Relaxed structures: Ti3CuZn2

In Ti3CuZn2, every Ti atom was replaced by Zr, Hf or Ta. Each began in the structure of Ti3CuZn2, and the atoms and the lattice relaxed within its symmetry.

Ti3CuZn2 (P4/mmm), spin-polarized, relaxed in r2SCAN (our DFT code):
{"group": "P4/mmm", "cell": {"a": 2.793, "c": 11.52}, "sites": [["Cu", "1d", 0.5, 0.5, 0.5], ["Ti", "1a", 0, 0, 0], ["Ti", "2g", 0, 0, 0.3404], ["Zn", "2h", 0.5, 0.5, 0.17]]}

Ti3CuZn2 (P4/mmm), spin-polarized, relaxed in PBEsol (our DFT code):
{"group": "P4/mmm", "cell": {"a": 2.786, "c": 11.202}, "sites": [["Cu", "1d", 0.5, 0.5, 0.5], ["Ti", "1a", 0, 0, 0], ["Ti", "2g", 0, 0, 0.3403], ["Zn", "2h", 0.5, 0.5, 0.1701]]}

Ti3CuZn2 (P4/mmm), spin-polarized, relaxed in AM05 (VASP):
{"group": "P4/mmm", "cell": {"a": 2.794, "c": 11.166}, "sites": [["Cu", "1d", 0.5, 0.5, 0.5], ["Ti", "1a", 0, 0, 0], ["Ti", "2g", 0, 0, 0.3401], ["Zn", "2h", 0.5, 0.5, 0.17]]}

Ti3CuZn2 (P4/mmm), spin-polarized, relaxed in r2SCAN+rVV10 (our DFT code):
{"group": "P4/mmm", "cell": {"a": 2.784, "c": 11.476}, "sites": [["Cu", "1d", 0.5, 0.5, 0.5], ["Ti", "1a", 0, 0, 0], ["Ti", "2g", 0, 0, 0.3403], ["Zn", "2h", 0.5, 0.5, 0.17]]}

Ti3CuZn2 (P4/mmm), spin-polarized, relaxed in HSE06 (our DFT code):
{"group": "P4/mmm", "cell": {"a": 2.79, "c": 11.731}, "sites": [["Cu", "1d", 0.5, 0.5, 0.5], ["Ti", "1a", 0, 0, 0], ["Ti", "2g", 0, 0, 0.3397], ["Zn", "2h", 0.5, 0.5, 0.1699]]}

Zr3CuZn2 (P4/mmm), relaxed in r2SCAN (our DFT code):
{"group": "P4/mmm", "cell": {"a": 3.28, "c": 10.033}, "sites": [["Cu", "1d", 0.5, 0.5, 0.5], ["Zn", "2h", 0.5, 0.5, 0.1701], ["Zr", "1a", 0, 0, 0], ["Zr", "2g", 0, 0, 0.3382]]}

Zr3CuZn2 (P4/mmm), relaxed in PBEsol (our DFT code):
{"group": "P4/mmm", "cell": {"a": 3.246, "c": 9.953}, "sites": [["Cu", "1d", 0.5, 0.5, 0.5], ["Zn", "2h", 0.5, 0.5, 0.1703], ["Zr", "1a", 0, 0, 0], ["Zr", "2g", 0, 0, 0.3384]]}

Zr3CuZn2 (P4/mmm), relaxed in AM05 (VASP):
{"group": "P4/mmm", "cell": {"a": 3.246, "c": 9.971}, "sites": [["Cu", "1d", 0.5, 0.5, 0.5], ["Zn", "2h", 0.5, 0.5, 0.1703], ["Zr", "1a", 0, 0, 0], ["Zr", "2g", 0, 0, 0.3383]]}

Zr3CuZn2 (P4/mmm), relaxed in r2SCAN+rVV10 (our DFT code):
{"group": "P4/mmm", "cell": {"a": 3.268, "c": 9.997}, "sites": [["Cu", "1d", 0.5, 0.5, 0.5], ["Zn", "2h", 0.5, 0.5, 0.17], ["Zr", "1a", 0, 0, 0], ["Zr", "2g", 0, 0, 0.3381]]}

Zr3CuZn2 (P4/mmm), relaxed in HSE06 (our DFT code):
{"group": "P4/mmm", "cell": {"a": 3.295, "c": 10.034}, "sites": [["Cu", "1d", 0.5, 0.5, 0.5], ["Zn", "2h", 0.5, 0.5, 0.1702], ["Zr", "1a", 0, 0, 0], ["Zr", "2g", 0, 0, 0.3386]]}

Hf3CuZn2 (P4/mmm), relaxed in PBEsol (our DFT code):
{"group": "P4/mmm", "cell": {"a": 3.217, "c": 9.839}, "sites": [["Cu", "1d", 0.5, 0.5, 0.5], ["Hf", "1a", 0, 0, 0], ["Hf", "2g", 0, 0, 0.3383], ["Zn", "2h", 0.5, 0.5, 0.1697]]}

Hf3CuZn2 (P4/mmm), relaxed in AM05 (VASP):
{"group": "P4/mmm", "cell": {"a": 3.211, "c": 9.848}, "sites": [["Cu", "1d", 0.5, 0.5, 0.5], ["Hf", "1a", 0, 0, 0], ["Hf", "2g", 0, 0, 0.3382], ["Zn", "2h", 0.5, 0.5, 0.1698]]}

Hf3CuZn2 (P4/mmm), relaxed in r2SCAN+rVV10 (our DFT code):
{"group": "P4/mmm", "cell": {"a": 3.237, "c": 9.81}, "sites": [["Cu", "1d", 0.5, 0.5, 0.5], ["Hf", "1a", 0, 0, 0], ["Hf", "2g", 0, 0, 0.3381], ["Zn", "2h", 0.5, 0.5, 0.1696]]}

Hf3CuZn2 (P4/mmm), relaxed in HSE06 (our DFT code):
{"group": "P4/mmm", "cell": {"a": 3.281, "c": 9.875}, "sites": [["Cu", "1d", 0.5, 0.5, 0.5], ["Hf", "1a", 0, 0, 0], ["Hf", "2g", 0, 0, 0.3389], ["Zn", "2h", 0.5, 0.5, 0.17]]}

Ta3CuZn2 (P4/mmm), relaxed in PBEsol (our DFT code):
{"group": "P4/mmm", "cell": {"a": 2.803, "c": 11.564}, "sites": [["Cu", "1d", 0.5, 0.5, 0.5], ["Ta", "1a", 0, 0, 0], ["Ta", "2g", 0, 0, 0.3385], ["Zn", "2h", 0.5, 0.5, 0.1694]]}

Ta3CuZn2 (P4/mmm), relaxed in AM05 (VASP):
{"group": "P4/mmm", "cell": {"a": 2.802, "c": 11.567}, "sites": [["Cu", "1d", 0.5, 0.5, 0.5], ["Ta", "1a", 0, 0, 0], ["Ta", "2g", 0, 0, 0.3385], ["Zn", "2h", 0.5, 0.5, 0.1694]]}

Ta3CuZn2 (P4/mmm), relaxed in r2SCAN+rVV10 (our DFT code):
{"group": "P4/mmm", "cell": {"a": 2.811, "c": 11.58}, "sites": [["Cu", "1d", 0.5, 0.5, 0.5], ["Ta", "1a", 0, 0, 0], ["Ta", "2g", 0, 0, 0.3384], ["Zn", "2h", 0.5, 0.5, 0.1694]]}

Ta3CuZn2 (P4/mmm), relaxed in HSE06 (our DFT code):
{"group": "P4/mmm", "cell": {"a": 2.834, "c": 11.677}, "sites": [["Cu", "1d", 0.5, 0.5, 0.5], ["Ta", "1a", 0, 0, 0], ["Ta", "2g", 0, 0, 0.339], ["Zn", "2h", 0.5, 0.5, 0.1698]]}

Zr3CuZn2 (P4/mmm), held on the lattice of Ti3CuZn2, relaxed in r2SCAN (our DFT code):
{"group": "P4/mmm", "cell": {"a": 2.793, "c": 11.521}, "sites": [["Cu", "1d", 0.5, 0.5, 0.5], ["Zn", "2h", 0.5, 0.5, 0.1693], ["Zr", "1a", 0, 0, 0], ["Zr", "2g", 0, 0, 0.339]]}

Zr3CuZn2 (P4/mmm), held on the lattice of Ti3CuZn2, relaxed in PBEsol (our DFT code):
{"group": "P4/mmm", "cell": {"a": 2.786, "c": 11.202}, "sites": [["Cu", "1d", 0.5, 0.5, 0.5], ["Zn", "2h", 0.5, 0.5, 0.1692], ["Zr", "1a", 0, 0, 0], ["Zr", "2g", 0, 0, 0.3387]]}

Zr3CuZn2 (P4/mmm), held on the lattice of Ti3CuZn2, relaxed in AM05 (VASP):
{"group": "P4/mmm", "cell": {"a": 2.794, "c": 11.167}, "sites": [["Cu", "1d", 0.5, 0.5, 0.5], ["Zn", "2h", 0.5, 0.5, 0.1692], ["Zr", "1a", 0, 0, 0], ["Zr", "2g", 0, 0, 0.3386]]}

Zr3CuZn2 (P4/mmm), held on the lattice of Ti3CuZn2, relaxed in r2SCAN+rVV10 (our DFT code):
{"group": "P4/mmm", "cell": {"a": 2.783, "c": 11.48}, "sites": [["Cu", "1d", 0.5, 0.5, 0.5], ["Zn", "2h", 0.5, 0.5, 0.1693], ["Zr", "1a", 0, 0, 0], ["Zr", "2g", 0, 0, 0.339]]}

Zr3CuZn2 (P4/mmm), held on the lattice of Ti3CuZn2, relaxed in HSE06 (our DFT code):
{"group": "P4/mmm", "cell": {"a": 2.79, "c": 11.726}, "sites": [["Cu", "1d", 0.5, 0.5, 0.5], ["Zn", "2h", 0.5, 0.5, 0.1696], ["Zr", "1a", 0, 0, 0], ["Zr", "2g", 0, 0, 0.3389]]}
